Relaxed structures: CuSiO3

In CuSiO3, one Cu atom in 8 was replaced by Sb or Te. All runs used one cell of 40 atoms, in which the atoms and the lattice relaxed.

CuSiO3 (Pmma), spin-polarized, not the ground state, relaxed in rVV10 (our DFT code):
{"group": "Pmma", "cell": {"a": 8.701, "b": 2.875, "c": 4.713}, "sites": [["Cu", "2a", 0, 0, 0], ["O", "2e", 0.25, 0, 0.5934], ["O", "4j", 0.0934, 0.5, 0.2163], ["Si", "2f", 0.25, 0.5, 0.4079]]}

Sb substituting for Cu in CuSiO3 (Pmma), 1 in 8, spin-polarized, not the ground state, relaxed in rVV10 (our DFT code):
40
Lattice="-0.2287 5.7731 4.6876 -0.2287 -5.7731 4.6876 9.4019 0 -0.5229" pbc="T T T"
Si 2.478 -1.438 1.639
Si 2.478 1.434 1.639
O 6.747 -0.002 1.66
O 2.532 -2.887 2.471
Si 6.768 -1.436 2.539
O 2.535 -0.002 2.508
Si 6.768 1.432 2.539
O 2.532 2.883 2.471
O 5.329 -4.337 3.396
O 5.407 -1.454 3.442
O 8.147 -1.435 3.416
O 5.407 1.45 3.442
O 8.147 1.43 3.416
O 5.329 4.333 3.396
O 8.036 -4.367 3.553
O 8.036 4.362 3.553
Cu 9.16 -0.002 4.229
Cu 4.438 -2.894 4.342
Cu 4.449 -0.002 4.328
Cu 4.438 2.889 4.342
Cu 9.041 -2.864 4.404
Cu 9.041 2.86 4.404
O 3.463 -1.458 5.203
O 3.463 1.453 5.203
O 3.497 -4.341 5.284
O 3.497 4.337 5.284
O 0.781 -4.38 5.54
O 0.781 4.375 5.54
O 0.728 -1.414 5.695
O 0.728 1.41 5.695
Si 2.256 -1.449 6.282
Si 2.256 1.445 6.282
O 6.558 -2.878 6.373
O 6.571 -0.002 6.374
O 6.558 2.873 6.373
O 2.436 -0.002 7.142
Si 6.482 -1.447 7.235
Si 6.482 1.443 7.235
Sb -0.014 -0.002 8.691
Cu 4.223 -0.002 9.066

Sb substituting for Cu in CuSiO3 (Pmma), 1 in 8, spin-polarized, not the ground state, relaxed in LDA+U (SIESTA):
40
Lattice="-0.2146 5.6802 4.4095 -0.2146 -5.6802 4.4095 8.9178 0 -0.4873" pbc="T T T"
O 6.347 -0.002 1.347
Si 2.366 -1.418 1.673
Si 2.366 1.413 1.673
Si 6.486 -1.408 2.234
Si 6.486 1.404 2.234
O 2.392 -2.847 2.515
O 2.392 2.843 2.515
O 2.388 -0.002 2.553
O 7.947 -1.405 2.93
O 7.947 1.401 2.93
O 5.256 -1.44 3.284
O 5.256 1.435 3.284
O 7.493 -4.267 3.393
O 7.493 4.262 3.393
Cu 4.241 -2.844 4.108
Cu 4.261 -0.002 4.075
Cu 4.241 2.84 4.108
Cu 8.496 -2.789 4.211
Cu 8.496 2.784 4.211
Cu -0.161 -0.002 4.406
O 3.246 -1.423 4.891
O 3.246 1.419 4.891
O 0.748 -4.29 5.243
O 3.475 -4.262 5.161
O 0.748 4.285 5.243
O 3.475 4.258 5.161
O 0.578 -1.356 5.556
O 0.578 1.352 5.556
O 6.216 -2.827 5.785
O 6.259 -0.002 5.825
O 6.216 2.823 5.785
Si 2.134 -1.426 6.043
Si 2.134 1.421 6.043
Si 6.091 -1.432 6.678
Si 6.091 1.427 6.678
O 2.34 -0.002 6.912
O 4.655 -1.419 7.402
O 4.655 1.414 7.402
Sb -0.054 -0.002 8.135
Cu 4.036 -0.002 8.553

Te substituting for Cu in CuSiO3 (Pmma), 1 in 8, spin-polarized, not the ground state, relaxed in rVV10 (our DFT code):
40
Lattice="-0.1793 5.7896 4.6499 -0.1764 -5.7876 4.6476 9.2835 -0.0025 -0.3229" pbc="T T T"
Si 2.443 -1.436 1.708
O 6.799 0.003 1.737
Si 2.43 1.437 1.71
O 2.454 -2.872 2.546
O 2.453 2.874 2.547
Si 6.785 -1.427 2.631
O 2.452 0 2.571
Si 6.776 1.433 2.632
O 5.349 -4.331 3.438
O 5.366 1.458 3.447
O 5.39 -1.452 3.473
O 8.132 -1.429 3.543
O 5.359 4.335 3.451
O 8.106 1.433 3.568
O 8.037 -4.398 3.677
O 8.048 4.406 3.674
Cu 4.382 0.004 4.341
Cu 4.405 -2.884 4.369
Cu 4.407 2.886 4.373
Cu 9.035 0.001 4.489
Cu 8.866 -2.83 4.713
Cu 8.874 2.836 4.71
O 3.356 -1.46 5.203
O 3.344 1.464 5.196
O 3.47 -4.347 5.298
O 3.504 4.348 5.326
O 0.762 -4.402 5.542
O 0.788 4.404 5.517
O 0.637 -1.382 5.91
O 0.631 1.387 5.917
Si 2.215 -1.449 6.343
Si 2.211 1.452 6.345
O 6.697 -2.877 6.419
O 6.676 0.004 6.406
O 6.689 2.886 6.418
O 2.456 0.002 7.214
Si 6.553 -1.443 7.256
Si 6.546 1.451 7.255
Te 0.077 0.013 8.706
Cu 4.298 0.004 9.075
